Relaxed structures: Pd4S

Films of Pd4S were cut with (001) or (100) faces. Each has the bulk's composition, and bare surfaces. The in-plane lattice was held at the bulk's, and all atoms relaxed.

The (001) surface of Pd4S (P-421c), 8.3 Å film, relaxed in PBEsol:
15
Lattice="5.1003 0 0 0 5.1003 0 0 0 20.2945" pbc="T T F"
Pd 4.357 1.399 6.634
Pd 0.744 3.701 6.634
S 2.55 2.55 7.302
Pd 1.391 0.771 8.178
Pd 3.71 4.33 8.178
Pd 3.899 1.79 9.305
Pd 1.201 3.31 9.305
S 0 0 10.147
Pd 1.79 1.201 10.989
Pd 3.31 3.899 10.989
Pd 4.33 1.391 12.116
Pd 0.771 3.71 12.116
S 2.55 2.55 12.993
Pd 1.399 0.744 13.66
Pd 3.701 4.357 13.66

The (100) surface of Pd4S (P-421c), 7.7 Å film, relaxed in PBEsol:
15
Lattice="5.1003 0 0 0 5.5444 0 0 0 20.4771" pbc="T T F"
S 0.493 4.795 6.912
Pd 3.597 3.751 7.14
Pd 4.608 1.262 7.194
Pd 1.202 3.165 8.376
Pd 1.699 0.421 8.562
Pd 4.18 5.065 9.322
Pd 3.808 2.149 9.538
S 2.55 3.866 10.239
Pd 1.292 2.149 10.939
Pd 0.92 5.065 11.155
Pd 3.402 0.421 11.916
Pd 3.898 3.165 12.101
Pd 0.492 1.262 13.283
Pd 1.503 3.751 13.337
S 4.607 4.795 13.565
